Triclinic AgSbAsF12 from first principles

This crystal was built from AgSb2F12 (P-1) by replacing 50% of the Sb by As in an ordered pattern.

r2SCAN+D3(BJ): meta-GGA DFT, gave the structure
HSE06+D3(BJ): hybrid DFT, relaxed for itself
rVV10: plane-wave DFT, relaxed for itself

Computing times, on virtual CPUs of a shared AMD EPYC server
Method | k-points | One run
r2SCAN+D3(BJ) | 7×6×4 | 3.6 min on 1 CPU
rVV10 | 7×6×4 | 2.1 min on 1 CPU
r2SCAN | 7×6×4 | 2.4 min on 1 CPU
HSE12s | 7×6×4 | 2 min on 6 CPUs
HSE06+D3(BJ) | 7×6×4 | 2 min on 8 CPUs
One run is the wall time to compute the 15-atom cell from scratch, at fixed geometry with those k-points, plus any analysis of its bands, orbitals and charges, which differs between methods.

HSE06+D3(BJ): In tests on layered crystals, this functional made a layer's own lattice about 1% too small, and put the layers about 3% too close. HSE06+D3(BJ) tends to make a metal's bands too wide and its moments too large, so a GGA is often nearer to measurement. The density of states is a broadened average over interpolated bands, and can be 20% or more from the value at the Fermi level itself.

Method | Formation energy (eV/atom) | Volume per atom (Å³) | Bulk modulus (GPa) | Density of states within 0.4 eV of E_F (states/eV per atom)
r2SCAN+D3(BJ) | −2.136 | 13.56 | n/a | 0.20
HSE06+D3(BJ) | −1.974 | 14.22 | n/a | 0.16
rVV10 | −1.982 | 13.98 | 20 | 0.24

It has no band gap in r2SCAN+D3(BJ), and the states at the Fermi level are mainly Ag d and F p. It has none in HSE12s or HSE06+D3(BJ) either.

At 0 K, r2SCAN+D3(BJ) finds no imaginary vibration at the zone centre.

The crystal is triclinic, P1 (No. 1), with a = 5.066 Å, b = 5.327 Å, c = 8.499 Å, α = 75.6°, β = 88.6°, γ = 66.7°. Its sites are F (0.154, 0.261, 0.274), (0.881, 0.719, 0.735), (0.182, 0.293, 0.641), (0.808, 0.732, 0.372), (0.212, 0.288, 0.931), (0.794, 0.728, 0.060), (0.305, 0.719, 0.864), (0.709, 0.266, 0.123), (0.286, 0.737, 0.566), (0.698, 0.242, 0.452), (0.360, 0.701, 0.218), (0.606, 0.312, 0.771); Ag (0.004, 0.005, 0.987); As (0.239, 0.518, 0.734); Sb (0.760, 0.480, 0.270).